Tetragonal CeIr2Al2 from first principles

This crystal was built from CeIr2Si2 (I4/mmm) by replacing Si by Al.

How was it computed?
GPAW relaxed the cell in PBEsol, with GPAW's PBE PAW data sets, plane waves to 550 eV, Gaussian smearing of 0.1 eV. That geometry also served for PBE (VASP). A copy was also relaxed with the machine-learned potential SevenNet-l3i5.

Computing times, on virtual CPUs of a shared server
Method | k-points | One run
PBEsol (GPAW) | 10×10×10 | 2.7 min on 8 CPUs
PBE (VASP) | 10×10×10 | not given
SevenNet-l3i5 | n/a | under 1 s on 1 CPU
One run is the wall time to compute the 5-atom cell from scratch, at fixed geometry with those k-points, plus any analysis of its bands, orbitals and charges, which differs between methods.

The density of states is a broadened average over interpolated bands, and can be 20% or more from the value at the Fermi level itself. The orbitals' densities at the program's own Fermi level add up to more than the PBEsol density of states. Two such values in three are over 10% too low, and some by half. The spins were started parallel, and another order may lie lower.

Where are the atoms?
The crystal is tetragonal, I4/mmm (No. 139), with a = 4.234 Å, c = 10.011 Å. Its sites are Al 4e (0, 0, 0.3710); Ce 2a (0, 0, 0); Ir 4d (0, 1/2, 1/4).

What does the calculation predict?
Property | PBEsol | SevenNet-l3i5 | PBE
Formation energy (eV/atom) | −0.689 | −0.812 | n/a
Spin moment per atom (μB) | 0.06 | n/a | 0.15
Volume per atom (Å³) | 17.95 | 18.42 | n/a
Bulk modulus (GPa) | n/a | 124 | n/a
Density of states at E_F (states/eV per atom) | 1.36 | n/a | 1.24

It has no band gap in PBEsol, and the states at the Fermi level are mainly Ce f. In VASP, PBEsol gives a spin moment per atom of 0.12 μB.

What is known of its stability?
At 0 K, SevenNet-l3i5 finds no imaginary vibration in a supercell of 40 atoms.